ZrTi3Ni8 (Immm)

ZrTi3Ni8 was derived from TiNi2 (I4/mmm) by replacing 25% of the Ti by Zr in an ordered pattern.

Method
VASP relaxed the cell in r2SCAN, with PBE PAW potentials (Ti_sv, Ni, Zr_sv), a 450 eV cutoff, Gaussian smearing of 0.1 eV. A copy was also relaxed with the machine-learned potential PET-OMat-S.

Computing times, on virtual CPUs of a shared AMD EPYC server
Method | k-points | One run
r2SCAN (VASP) | 8×8×8 | 4.8 min on 16 CPUs
PET-OMat-S | n/a | under 1 s on 1 CPU
One run is the wall time to compute the 12-atom cell from scratch, at fixed geometry with those k-points, plus any analysis of its bands, orbitals and charges, which differs between methods.

A machine-learned potential finds that this structure, once disturbed, distorts and gains at least 12 meV per atom. The properties listed below are for a state with no moment on Ni. The density of states is a broadened average over interpolated bands, and can be 20% or more from the value at the Fermi level itself.

Properties
Property | r2SCAN | PET-OMat-S
Formation energy (eV/atom) | −0.361 | −0.394
Volume per atom (Å³) | 12.69 | 12.96
Bulk modulus (GPa) | n/a | 162
Density of states within 0.4 eV of E_F (states/eV per atom) | 0.86 | n/a

It has no band gap in r2SCAN, and the states at the Fermi level are mainly Ni d and Ti d.

Stability
At 0 K, PET-OMat-S finds it unstable, with imaginary vibration at the zone centre (down to 55i cm⁻¹).

Structure
The crystal is orthorhombic (Immm). Its primitive cell in extended XYZ format, in Å:
12
Lattice="-3.0931 -3.0931 0 1.5548 -4.6479 3.9702 -1.5548 4.6479 3.9702" pbc="T T T"
Zr 0 0 0
Ti -1.525 1.525 3.97
Ti -1.547 -1.547 3.97
Ti -1.568 -4.618 3.97
Ni -1.547 -1.547 6.611
Ni -3.04 -0.054 2.643
Ni 0 0 2.697
Ni -0.054 -3.04 2.643
Ni -0.054 -3.04 5.297
Ni -1.547 -1.547 1.33
Ni -3.04 -0.054 5.297
Ni 0 0 5.243